Relaxed structures: CaMg2S3

Superlattices of CaMg2S3 and CaMg2Se3 were built with (11-20) interfaces. Each has n planes of S and then n of Se, and n was varied. Indices refer to the conventional cell of the ordered crystal (P-3m1). On the cubic axes of the simpler crystal in which Mg and Ca aren't told apart, (11-20) is of the type {110}. Each stands free: its atoms and lattice relaxed, so the two kinds of layer share one in-plane lattice. The two pure crystals are given unstrained, in the same structure.

CaMg2S3 (P-3m1), relaxed in PBEsol (VASP):
{"group": "P-3m1", "cell": {"a": 3.771, "c": 9.238}, "sites": [["Ca", "1a", 0, 0, 0], ["Mg", "2d", "1/3", "2/3", 0.3405], ["S", "1b", 0, 0, 0.5], ["S", "2d", "1/3", "2/3", 0.8153]]}

CaMg2S3 (P-3m1), relaxed in SCAN (VASP):
{"group": "P-3m1", "cell": {"a": 3.782, "c": 9.287}, "sites": [["Ca", "1a", 0, 0, 0], ["Mg", "2d", "1/3", "2/3", 0.3409], ["S", "1b", 0, 0, 0.5], ["S", "2d", "1/3", "2/3", 0.8146]]}

Ca2Mg4Se3S3 (P2/m), 1 + 1 superlattice, relaxed in PBEsol (VASP):
{"group": "P2/m", "cell": {"a": 6.694, "b": 3.868, "c": 9.471, "beta": 90.04}, "sites": [["Ca", "1a", 0, 0, 0], ["Ca", "1e", 0.5, 0.5, 0], ["Mg", "2m", 0.3329, 0, 0.6598], ["Mg", "2n", 0.1662, 0.5, 0.3399], ["S", "1h", 0.5, 0.5, 0.5], ["S", "2n", 0.1669, 0.5, 0.817], ["Se", "1c", 0, 0, 0.5], ["Se", "2m", 0.334, 0, 0.1853]]}

Ca2Mg4Se3S3 (P2/m), 1 + 1 superlattice, relaxed in r2SCAN (VASP):
{"group": "P2/m", "cell": {"a": 6.731, "b": 3.889, "c": 9.538, "beta": 90.04}, "sites": [["Ca", "1a", 0, 0, 0], ["Ca", "1e", 0.5, 0.5, 0], ["Mg", "2m", 0.3329, 0, 0.6593], ["Mg", "2n", 0.1664, 0.5, 0.3405], ["S", "1h", 0.5, 0.5, 0.5], ["S", "2n", 0.1669, 0.5, 0.8161], ["Se", "1c", 0, 0, 0.5], ["Se", "2m", 0.334, 0, 0.1864]]}

Ca2Mg4Se3S3 (P2/m), 1 + 1 superlattice, relaxed in SCAN (VASP):
{"group": "P2/m", "cell": {"a": 6.713, "b": 3.881, "c": 9.512, "beta": 90.05}, "sites": [["Ca", "1a", 0, 0, 0], ["Ca", "1e", 0.5, 0.5, 0], ["Mg", "2m", 0.3328, 0, 0.6595], ["Mg", "2n", 0.1666, 0.5, 0.3402], ["S", "1h", 0.5, 0.5, 0.5], ["S", "2n", 0.1666, 0.5, 0.8167], ["Se", "1c", 0, 0, 0.5], ["Se", "2m", 0.3343, 0, 0.186]]}

Ca2Mg4Se3S3 (P2/c), 2 + 2 superlattice, relaxed in PBEsol (VASP):
{"group": "P2/c", "cell": {"a": 9.459, "b": 7.733, "c": 6.694, "beta": 90.18}, "sites": [["Ca", "2e", 0, 0.1189, 0.75], ["Ca", "2e", 0, 0.3679, 0.25], ["Mg", "4g", 0.3394, 0.114, 0.0851], ["Mg", "4g", 0.3407, 0.3617, 0.5824], ["S", "2f", 0.5, 0.1208, 0.75], ["S", "4g", 0.1833, 0.1221, 0.4182], ["Se", "2f", 0.5, 0.3719, 0.25], ["Se", "4g", 0.1854, 0.3736, 0.9162]]}

Ca2Mg4Se3S3 (P2/c), 2 + 2 superlattice, relaxed in r2SCAN (VASP):
{"group": "P2/c", "cell": {"a": 9.527, "b": 7.775, "c": 6.732, "beta": 90.17}, "sites": [["Ca", "2e", 0, 0.1188, 0.75], ["Ca", "2e", 0, 0.3682, 0.25], ["Mg", "4g", 0.34, 0.1142, 0.0853], ["Mg", "4g", 0.3411, 0.3621, 0.5823], ["S", "2f", 0.5, 0.1208, 0.75], ["S", "4g", 0.1845, 0.1221, 0.4186], ["Se", "2f", 0.5, 0.3714, 0.25], ["Se", "4g", 0.1861, 0.3732, 0.9159]]}

Ca2Mg4Se3S3 (P2/c), 2 + 2 superlattice, relaxed in SCAN (VASP):
{"group": "P2/c", "cell": {"a": 9.501, "b": 7.76, "c": 6.715, "beta": 90.17}, "sites": [["Ca", "2e", 0, 0.1187, 0.75], ["Ca", "2e", 0, 0.3681, 0.25], ["Mg", "4g", 0.3398, 0.1139, 0.0853], ["Mg", "4g", 0.3409, 0.3622, 0.5823], ["S", "2f", 0.5, 0.1214, 0.75], ["S", "4g", 0.1842, 0.1222, 0.4186], ["Se", "2f", 0.5, 0.3709, 0.25], ["Se", "4g", 0.1855, 0.373, 0.9157]]}

CaMg2Se3 (P-3m1), relaxed in PBEsol (VASP):
{"group": "P-3m1", "cell": {"a": 3.954, "c": 9.69}, "sites": [["Ca", "1a", 0, 0, 0], ["Mg", "2d", "1/3", "2/3", 0.3397], ["Se", "1b", 0, 0, 0.5], ["Se", "2d", "1/3", "2/3", 0.8161]]}

CaMg2Se3 (P-3m1), relaxed in SCAN (VASP):
{"group": "P-3m1", "cell": {"a": 3.968, "c": 9.738}, "sites": [["Ca", "1a", 0, 0, 0], ["Mg", "2d", "1/3", "2/3", 0.3399], ["Se", "1b", 0, 0, 0.5], ["Se", "2d", "1/3", "2/3", 0.8157]]}
